Relaxed structures: GeS

In GeS, one S atom in 16 was replaced by O or P. All runs used one cell of 32 atoms, in which the atoms and the lattice relaxed.

O substituting for S in GeS (R3m), 1 in 16, relaxed in PBEsol (GPAW):
{"group": "R3m", "cell": {"a": 14.935, "c": 9.485}, "sites": [["Ge", "3a", 0, 0, 0.9999], ["Ge", "9b", 0.0733, 0.1466, 0.6669], ["Ge", "9b", 0.1665, 0.0833, 0.3267], ["Ge", "9b", 0.1668, 0.3336, 0.3283], ["Ge", "18c", 0.0015, 0.2547, 0.0008], ["O", "3a", 0, 0, 0.5911], ["S", "9b", 0.0845, 0.169, 0.1772], ["S", "9b", 0.168, 0.084, 0.8541], ["S", "9b", 0.1697, 0.3395, 0.8585], ["S", "18c", 0.0861, 0.4172, 0.1842]]}

O substituting for S in GeS (R3m), 1 in 16, relaxed in LDA (CP2K):
{"group": "R3m", "cell": {"a": 14.737, "c": 9.573}, "sites": [["Ge", "3a", 0, 0, 0.9986], ["Ge", "9b", 0.0741, 0.1482, 0.6632], ["Ge", "9b", 0.1649, 0.0824, 0.3221], ["Ge", "9b", 0.167, 0.3341, 0.3251], ["Ge", "18c", 0.0797, 0.4125, 0.6638], ["O", "3a", 0, 0, 0.5915], ["S", "9b", 0.0846, 0.1691, 0.1787], ["S", "9b", 0.1694, 0.3387, 0.8598], ["S", "9b", 0.1699, 0.085, 0.8603], ["S", "18c", 0.0879, 0.4199, 0.1892]]}

P substituting for S in GeS (R3m), 1 in 16, relaxed in PBEsol (GPAW):
{"group": "R3m", "cell": {"a": 14.891, "c": 9.502}, "sites": [["Ge", "3a", 0, 0, 0.9985], ["Ge", "9b", 0.0811, 0.1622, 0.6607], ["Ge", "9b", 0.1627, 0.0814, 0.3386], ["Ge", "9b", 0.1667, 0.3335, 0.3329], ["Ge", "18c", 0.001, 0.2501, 0.9993], ["P", "3a", 0, 0, 0.515], ["S", "9b", 0.0008, 0.5004, 0.5248], ["S", "9b", 0.0835, 0.1669, 0.1896], ["S", "9b", 0.1658, 0.0829, 0.8541], ["S", "18c", 0, 0.2501, 0.5208]]}

P substituting for S in GeS (R3m), 1 in 16, relaxed in LDA (CP2K):
{"group": "R3m", "cell": {"a": 14.732, "c": 9.546}, "sites": [["Ge", "3a", 0, 0, 0.9955], ["Ge", "9b", 0.081, 0.1621, 0.6577], ["Ge", "9b", 0.1631, 0.0815, 0.3356], ["Ge", "9b", 0.1668, 0.3335, 0.3301], ["Ge", "18c", 0.0008, 0.25, 0.9964], ["P", "3a", 0, 0, 0.5172], ["S", "9b", 0.0008, 0.5004, 0.528], ["S", "9b", 0.0833, 0.1667, 0.193], ["S", "9b", 0.1658, 0.0829, 0.8568], ["S", "18c", 0, 0.2504, 0.5236]]}
